Relaxed structures: ZrN

One point defect at a time was put into ZrN: N vacancy; Zr vacancy; N interstitial. The perfect cell has 32 atoms. Its lattice was held, and the atoms relaxed.

A neutral N vacancy in ZrN (Fm-3m), 32-atom cell, relaxed in PBEsol:
{"group": "Im-3m", "cell": {"a": 9.104}, "sites": [["N", "6b", 0, 0, 0.5], ["N", "24h", 0, 0.2504, 0.2504], ["Zr", "8c", 0.25, 0.25, 0.25], ["Zr", "12d", 0, 0.25, 0.5], ["Zr", "12e", 0, 0, 0.2556]]}
